Relaxed structures: Fe2O3

Biaxial strain was applied to Fe2O3 in the (0001) plane. Positive strain is tensile. The atoms and the rest of the lattice relaxed, so that the only stress is the imposed one.

Fe2O3 (R-3c), +2% biaxial strain in the (0001) plane, spin-polarized, relaxed in PBEsol (VASP):
{"group": "R-3c", "cell": {"a": 4.806, "c": 12.9}, "sites": [["Fe", "12c", 0, 0, 0.1535], ["O", "18e", 0, 0.3122, 0.25]]}

Fe2O3 (R-3c), +3% biaxial strain in the (0001) plane, spin-polarized, relaxed in PBEsol (VASP):
{"group": "R-3c", "cell": {"a": 4.853, "c": 12.751}, "sites": [["Fe", "12c", 0, 0, 0.1529], ["O", "18e", 0, 0.3112, 0.75]]}

Fe2O3 (R-3c), +3% biaxial strain in the (0001) plane, other dimensions held, spin-polarized, relaxed in PBEsol (VASP):
{"group": "R-3c", "cell": {"a": 4.853, "c": 13.209}, "sites": [["Fe", "12c", 0, 0, 0.154], ["O", "18e", 0, 0.3108, 0.75]]}
